Re3Se4Te2 (P-3m1)

This crystal was derived from Pt3Se4Te2 (P-3m1; itself made from PtSe2 by substitution) by replacing Pt by Re.

How was it computed?
Our DFT code relaxed the cell in r2SCAN+rVV10, with our DFT code's soft PAW datasets, plane waves to 500 eV, Gaussian smearing of 0.1 eV. That geometry also served for the hybrid HSE06 (our DFT code).

Computing times, on virtual CPUs of a shared AMD EPYC server
Method | k-points | One run
r2SCAN+rVV10 (our DFT code) | 10×10×2 | 56 s on 2 CPUs
r2SCAN+rVV10 (VASP) | 10×10×2 | not given
r2SCAN+rVV10 (our DFT code, second run) | 10×10×2 | 79 s on 4 CPUs
HSE06 (our DFT code) | 10×10×2 | 99 s on 12 CPUs
N12-SX (VASP) | 5×5×1 | not given
One run is the wall time to compute the 9-atom cell from scratch, at fixed geometry with those k-points, plus any analysis of its bands, orbitals and charges, which differs between methods.

The cell's proportions changed by 32% as it relaxed. A machine-learned potential finds that this structure, once disturbed, distorts and gains at least 335 meV per atom. r2SCAN+rVV10 tends to overstate a metal's moments. HSE06 tends to make a metal's bands too wide and its moments too large, so a GGA is often nearer to measurement. The density of states is a broadened average over interpolated bands, and can be 20% or more from the value at the Fermi level itself. Bulk Re3Se4Te2 was computed with parallel spins. At its relaxed geometry under rVV10, the lower of two antiparallel starts ends within 15 meV per magnetic atom, so the true order is left open. That test may not hold for r2SCAN+rVV10, which finds much larger moments.

Where are the atoms?
The crystal is trigonal (P-3m1). Its primitive cell in extended XYZ format, in Å:
9
Lattice="3.5657 0 0 -1.7829 3.088 0 0 0 18.5211" pbc="T T T"
Se 1.783 1.029 7.779
Se 0 2.059 4.992
Se 1.783 1.029 13.529
Se 0 2.059 10.742
Te 1.783 1.029 1.781
Te 0 2.059 16.74
Re 0 0 14.961
Re 0 0 3.56
Re 0 0 9.261

What is known of its stability?
At 0 K, r2SCAN+rVV10 finds no imaginary vibration at the zone centre, though rVV10 in our DFT code finds it unstable against strain. In r2SCAN+rVV10 it is unstable against its elements.

What does the calculation predict?
Property | r2SCAN+rVV10 | HSE06
Formation energy (eV/atom) | 0.082 | n/a
Spin moment per atom (μB) | 0.47 | 0.69
Volume per atom (Å³) | 22.66 | n/a
Density of states at E_F (states/eV per atom) | 0.80 | 0.47

It has no band gap in r2SCAN+rVV10, and the states at the Fermi level are mainly Re d. It has none in HSE06 either. VdW-DF2 in the program VASP disagrees on the volume per atom, giving 26.06 Å³. All-electron LDA in the program FLEUR disagrees on the density of states at E_F, giving 1.22 states/eV per atom. LDA in the program VASP has no result, as it relaxes the crystal to another structure. Local-orbital LDA in the program SIESTA has no result, as it relaxes the crystal to another structure.